Al5PN3Sb (Cm)

Al5PN3Sb was modelled from Al5PAs3Sb (R3m; itself made from AlAs by substitution) by replacing As by N.

The geometry is from PBE (VASP, 520 eV cutoff) under symmetry constraints. Values from the machine-learned potential MACE-MPA-0 follow a separate relaxation.

Computing times, on virtual CPUs of a shared server
Method | k-points | One run
PBE (VASP) | 9×9×9 | 3.2 min on 4 CPUs
MACE-MPA-0 | n/a | under 1 s on 1 CPU
One run is the wall time to compute the 10-atom cell from scratch, at fixed geometry with those k-points, plus any analysis of its bands, orbitals and charges, which differs between methods.

An atom moved by 1.7 Å as the cell relaxed, so its bonds may not be those that it was built with. The cell's proportions changed by 32% as it relaxed. A machine-learned potential finds that this structure, once disturbed, distorts and gains at least 13 meV per atom. The density of states is a broadened average over interpolated bands, and can be 20% or more from the value at the Fermi level itself. The formation energy's elemental references include orthorhombic P.

The crystal is monoclinic (Cm). Its primitive cell in extended XYZ format, in Å:
10
Lattice="-3.2049 0 0 -1.6024 -2.7673 -0.0921 -1.6024 1.4849 17.1818" pbc="T T T"
Al -1.602 -2.496 0.784
Al -4.807 -0.008 15.499
Al -3.205 0.005 9.612
Al -3.205 -1.731 5.832
Al -1.602 -0.729 3.355
P -3.205 -1.799 8.211
N -3.205 -1.555 0.261
N -1.602 -0.791 5.289
N -3.205 0.211 2.81
Sb -3.205 -0.068 12.296

At 0 K, MACE-MPA-0 finds it unstable against strain.

Formation energy (eV/atom): PBE gives −0.702, MACE-MPA-0 gives −0.753
Volume per atom (Å³): PBE gives 15.19, MACE-MPA-0 gives 15.20
Density of states at E_F (states/eV per atom): PBE gives 0.14

It has no band gap in PBE, and the states at the Fermi level are mainly P p and Al p.